Relaxed structures: ScAl

In ScAl, a fraction x of the Sc atoms was replaced by Co. Every composition used one cell of 8 atoms with 4 of these sites, and the atoms and the lattice relaxed.

ScAl (Pm-3m), relaxed in LDA (ABINIT):
{"group": "Pm-3m", "cell": {"a": 3.306}, "sites": [["Al", "1b", 0.5, 0.5, 0.5], ["Sc", "1a", 0, 0, 0]]}

ScAl (Pm-3m), relaxed in MS-B86bl (VASP):
{"group": "Pm-3m", "cell": {"a": 3.39}, "sites": [["Al", "1b", 0.5, 0.5, 0.5], ["Sc", "1a", 0, 0, 0]]}

ScAl (Pm-3m), relaxed in r2SCAN+rVV10 (VASP):
{"group": "Pm-3m", "cell": {"a": 3.366}, "sites": [["Al", "1b", 0.5, 0.5, 0.5], ["Sc", "1a", 0, 0, 0]]}

Sc3CoAl4 (Im-3m), spin-polarized, unstable to distortion according to a learned potential, relaxed in PBEsol (VASP):
{"group": "Im-3m", "cell": {"a": 6.501}, "sites": [["Al", "8c", 0.25, 0.25, 0.25], ["Co", "2a", 0, 0, 0], ["Sc", "6b", 0, 0, 0.5]]}

Sc3CoAl4 (Im-3m), spin-polarized, unstable to distortion according to a learned potential, relaxed in LDA (ABINIT):
{"group": "Im-3m", "cell": {"a": 6.416}, "sites": [["Al", "8c", 0.25, 0.25, 0.25], ["Co", "2a", 0, 0, 0], ["Sc", "6b", 0, 0, 0.5]]}

Sc3CoAl4 (Im-3m), spin-polarized, unstable to distortion according to a learned potential, relaxed in MS-B86bl (VASP):
{"group": "Im-3m", "cell": {"a": 6.615}, "sites": [["Al", "8c", 0.25, 0.25, 0.25], ["Co", "2a", 0, 0, 0], ["Sc", "6b", 0, 0, 0.5]]}

ScCoAl2 (P4/mmm), relaxed in r2SCAN (VASP):
{"group": "P4/mmm", "cell": {"a": 3.824, "c": 4.155}, "sites": [["Al", "2e", 0, 0.5, 0.5], ["Co", "1a", 0, 0, 0], ["Sc", "1c", 0.5, 0.5, 0]]}

ScCoAl2 (P4/mmm), relaxed in PBEsol (VASP):
{"group": "P4/mmm", "cell": {"a": 3.809, "c": 4.132}, "sites": [["Al", "2e", 0, 0.5, 0.5], ["Co", "1a", 0, 0, 0], ["Sc", "1c", 0.5, 0.5, 0]]}

ScCoAl2 (P4/mmm), relaxed in LDA (ABINIT):
{"group": "P4/mmm", "cell": {"a": 3.762, "c": 4.085}, "sites": [["Al", "2e", 0, 0.5, 0.5], ["Co", "1a", 0, 0, 0], ["Sc", "1c", 0.5, 0.5, 0]]}

ScCoAl2 (P4/mmm), relaxed in MS-B86bl (VASP):
{"group": "P4/mmm", "cell": {"a": 3.853, "c": 4.165}, "sites": [["Al", "2e", 0, 0.5, 0.5], ["Co", "1a", 0, 0, 0], ["Sc", "1c", 0.5, 0.5, 0]]}

ScCo3Al4 (Im-3m), spin-polarized, unstable to distortion according to a learned potential, relaxed in PBEsol (VASP):
{"group": "Im-3m", "cell": {"a": 5.937}, "sites": [["Al", "8c", 0.25, 0.25, 0.25], ["Co", "6b", 0, 0, 0.5], ["Sc", "2a", 0, 0, 0]]}

ScCo3Al4 (Im-3m), spin-polarized, unstable to distortion according to a learned potential, relaxed in LDA (ABINIT):
{"group": "Im-3m", "cell": {"a": 5.865}, "sites": [["Al", "8c", 0.25, 0.25, 0.25], ["Co", "6b", 0, 0, 0.5], ["Sc", "2a", 0, 0, 0]]}

ScCo3Al4 (Im-3m), spin-polarized, unstable to distortion according to a learned potential, relaxed in MS-B86bl (VASP):
{"group": "Im-3m", "cell": {"a": 6.005}, "sites": [["Al", "8c", 0.25, 0.25, 0.25], ["Co", "6b", 0, 0, 0.5], ["Sc", "2a", 0, 0, 0]]}

CoAl (Pm-3m), relaxed in MS-B86bl (VASP):
{"group": "Pm-3m", "cell": {"a": 2.834}, "sites": [["Al", "1b", 0.5, 0.5, 0.5], ["Co", "1a", 0, 0, 0]]}
